Crystal record: Sn2CoTaO6 (Fm-3m)

This crystal was built from Pb2FeTaO6 (Fm-3m) by replacing Pb by Sn, then replacing Fe by Co.

How was it computed?
Structure relaxed by PBEsol in the program VASP. Relaxed separately: the machine-learned potential SevenNet-l3i5.

Computing times, on virtual CPUs of a shared server
Method | k-points | One run
PBEsol (VASP) | 7×7×7 | 88 s on 1 CPU
SevenNet-l3i5 | n/a | 1.1 s on 1 CPU
One run is the wall time to compute the 10-atom cell from scratch, at fixed geometry with those k-points, plus any analysis of its bands, orbitals and charges, which differs between methods.

A machine-learned potential finds that this structure, once disturbed, distorts and gains at least 39 meV per atom. The properties listed below are for a state with no moment on Co. In PBEsol, the valence edge lies off the points of symmetry and was only roughly located, which at times puts the hole mass 10% or more off.

Where are the atoms?
data_Sn2CoTaO6
_symmetry_space_group_name_H-M 'Fm-3m'
_symmetry_Int_Tables_number 225
_cell_length_a 7.742
_cell_length_b 7.742
_cell_length_c 7.742
_cell_angle_alpha 90
_cell_angle_beta 90
_cell_angle_gamma 90
loop_
_atom_site_label
_atom_site_fract_x
_atom_site_fract_y
_atom_site_fract_z
O1 0 0 0.2558
Co1 0 0 0.5
Ta1 0 0 0
Sn1 0.25 0.25 0.25

Ta has 6 O at 1.98 Å; Co has 6 O at 1.89 Å.

What does the calculation predict?
Band gap (eV): PBEsol gives 0.57
Formation energy (eV/atom): PBEsol gives −1.671
Volume per atom (Å³): PBEsol gives 11.60, SevenNet-l3i5 gives 12.62
Harmonic-mean hole mass (m_e): PBEsol gives 1.04

In PBEsol the gap is indirect; the valence edge is mainly Co d and O p; the conduction edge is mainly Co d.

What is known of its stability?
At 0 K, SevenNet-l3i5 finds it unstable, with imaginary vibration at the zone centre (down to 194i cm⁻¹).